Monoclinic AgMnCu2F7 from first principles

The starting structure is that of NaCu3F7 (C2/c), with the Cu on one of its sites replaced by Mn, and Na replaced by Ag.

Method
VASP relaxed the atoms and the lattice in PBE+U, with PBE PAW potentials (F, Mn_pv, Cu, Ag), a 520 eV cutoff, Gaussian smearing of 0.05 eV, U = 3.9 eV on Mn d and 4×4×4 k-points along the computed cell's own vectors. r2SCAN was run once at that geometry, with no U, from the same starting spins. The spins are collinear and spin–orbit coupling is left out, so no moment has an orbital part. An atom's moment is the part within a sphere round it, so the atoms' moments needn't add up to the cell's. In a test, such moments on V to Ni lay typically 0.2 to 0.4 μB from measured ordered moments. In a test, a search of spin orders like the one below ended with antiparallel spins for three in four known antiferromagnets, and with parallel ones for seven in eight ferromagnets.

Computing times, on virtual CPUs of a shared server
Method | k-points | Work | Runs | Total CPU time
PBE+U (VASP) | 4×4×4 | 1 cell of 22 atoms, relaxed | 17 | 16 h
r2SCAN (VASP) | 4×4×4 | 1 cell of 22 atoms, fixed geometry | 1 | 2.2 h
A total includes any relaxation, mostly from another method's geometry, and further runs for band edges, spin states, other properties or references, whose cells and meshes can differ.

The atoms moved far, or the cell changed much in shape, as it relaxed. So its bonds may not be those of the starting structure. In a metal, r2SCAN tends to overstate moments. The PBE+U formation energy is against the pure elements, each relaxed by the same method but with no U on Mn. It includes the fitted corrections of Wang et al. (2021) that the Materials Project uses: −0.462 eV for each F and −1.668 eV for each Mn. In a test on known compounds, such values lay typically 0.05 eV per atom from measured enthalpies, and over 0.18 in one case of ten. It doesn't show whether the crystal is stable against other compounds.

Structure
The crystal is monoclinic (C2/m). Its 22-atom cell in JSON:
{"lattice_angstrom": [[6.1768, -3.6425, -0.0321], [6.1768, 3.6425, -0.0321], [-3.6367, 0.0, 6.981]], "species": ["F", "F", "F", "F", "F", "F", "F", "F", "F", "F", "F", "F", "F", "F", "Mn", "Mn", "Cu", "Cu", "Cu", "Cu", "Ag", "Ag"], "fractional": [[0.0, 0.0, 0.25], [0.0, 0.0, 0.75], [0.3165, 0.3165, 0.0717], [0.6835, 0.6835, 0.4283], [0.6835, 0.6835, 0.9283], [0.3165, 0.3165, 0.5717], [0.3424, 0.9179, 0.0909], [0.0821, 0.6576, 0.4091], [0.0821, 0.6576, 0.9091], [0.3424, 0.9179, 0.5909], [0.9179, 0.3424, 0.0909], [0.6576, 0.0821, 0.4091], [0.9179, 0.3424, 0.5909], [0.6576, 0.0821, 0.9091], [0.0, 0.0, 0.5], [0.0, 0.0, 0.0], [0.5, 0.0, 0.5], [0.0, 0.5, 0.0], [0.0, 0.5, 0.5], [0.5, 0.0, 0.0], [0.5, 0.5, 0.0], [0.5, 0.5, 0.5]]}

Spin moments in μB, in the same order of atoms:
PBE+U: −0.01 −0.01 0.10 0.10 0.10 0.10 0.06 0.06 0.06 0.06 0.06 0.06 0.06 0.06 4.43 4.43 0.60 0.60 0.60 0.60 0.02 0.02
r2SCAN: 0.02 0.02 0.08 0.08 0.08 0.08 0.07 0.07 0.07 0.07 0.07 0.07 0.07 0.07 4.33 4.33 0.64 0.64 0.64 0.64 0.01 0.01

Results
Property | Method and value
Net spin moment of the 22-atom cell | PBE+U gives 12.51 μB, r2SCAN gives 12.50 μB
Formation energy | PBE+U gives −2.017 eV/atom
Volume | PBE+U gives 14.24 Å³ per atom

In PBE+U the state given has parallel spins, and no gap or one of under 0.1 eV. Its spins started with sizes of 5 μB on Mn and 1 μB on Cu. The crystal was first relaxed from a start with parallel spins, and two other patterns of signs were then tried at that geometry. The first state is the one given. The nearest other had antiparallel spins that cancel, and lay 23 meV per atom of Cu or Mn above it. An order that wasn't tried may lie lower. The relaxation kept the symmetry of the atoms and their starting spins. Any distortions of under 0.02 Å were then averaged out. The crystal started in the space group C2/c and ended in C2/m.